Crystal record: AcGaF6 (R-3m)

The starting structure is a calculated one from the Open Quantum Materials Database.

Structure relaxed by HSE06 in our DFT code. Also run on that structure: PBEsol+SOC (VASP). Relaxed separately: r2SCAN (our DFT code) and r2SCAN+SOC (our DFT code).

Computing times, on virtual CPUs of a shared AMD EPYC server
Method | k-points | One run
HSE06 (our DFT code) | 6×6×6 | 60 s on 4 CPUs
r2SCAN (our DFT code) | 6×6×6 | 27 s on 1 CPU
PBEsol+SOC (VASP) | 6×6×6 | not given
TASK (VASP) | 6×6×6 | not given
r2SCAN+SOC (our DFT code) | 6×6×6 | 71 s on 1 CPU
r2SCAN50 (VASP) | 3×3×3 | not given
HSE06+BSE (VASP) | 4×4×4 | not given
One run is the wall time to compute the 8-atom cell from scratch, at fixed geometry with those k-points, plus any analysis of its bands, orbitals and charges, which differs between methods. The time of a method with +BSE in its name includes its semilocal bands and screening, but not the run whose gap it borrows.

Property | HSE06 | r2SCAN | r2SCAN+SOC | PBEsol+SOC
Band gap (eV) | 8.56 | 7.17 | 7.18 | 6.02
Formation energy (eV/atom) | −3.580 | −3.738 | −3.734 | n/a
Volume per atom (Å³) | 12.88 | 12.78 | 12.77 | n/a
Harmonic-mean electron mass (m_e) | n/a | 0.478 | 0.482 | n/a
Highest TO phonon at Γ (cm⁻¹) | 581 | 585 | n/a | n/a

In HSE06 the gap is direct. r2SCAN50 typically makes a semiconductor's gap 2.2 eV too wide. The hybrid r2SCAN50 in the program VASP disagrees on the band gap, giving 12.75 eV. Excitons were added by the Bethe-Salpeter equation (HSE06+BSE, in VASP), on PBEsol bands moved rigidly to the gap of HSE06. In tests, such excitons' binding energies lay up to 35% above those of published calculations. The ions are held still. In a polar crystal their screening weakens the real binding, at times severalfold if it is well under 1 eV. The equation's k-mesh and limited bands can put its refractive index 5% off, or 10% near the absorption edge. HSE06's gap is often 1 to 3 eV too narrow in a wide-gap crystal, and about 1 eV in a thin film, which puts the excitons too low by as much, and an index up to 15% too high. In HSE06+BSE, the lowest direct exciton's binding energy is 1.25 eV and the mean refractive index at 589 nm is 1.63. The binding energy counts from the smallest direct gap, and that exciton is dark or weak.

At 0 K, HSE06 finds it unstable, with imaginary vibration at the zone centre (down to 35i cm⁻¹).

The crystal is trigonal (R-3m). Its primitive cell in extended XYZ format, in Å:
8
Lattice="3.5804 2.0671 2.3201 -3.5804 2.0671 2.3201 0 -4.1342 2.3201" pbc="T T T"
F -2.304 1.33 3.497
F 2.304 -1.33 3.463
F 0 -2.661 3.497
F 0 2.661 3.463
F 2.304 1.33 3.497
F -2.304 -1.33 3.463
Ga 0 0 0
Ac 0 0 3.48

Ga has 6 F at 1.89 Å.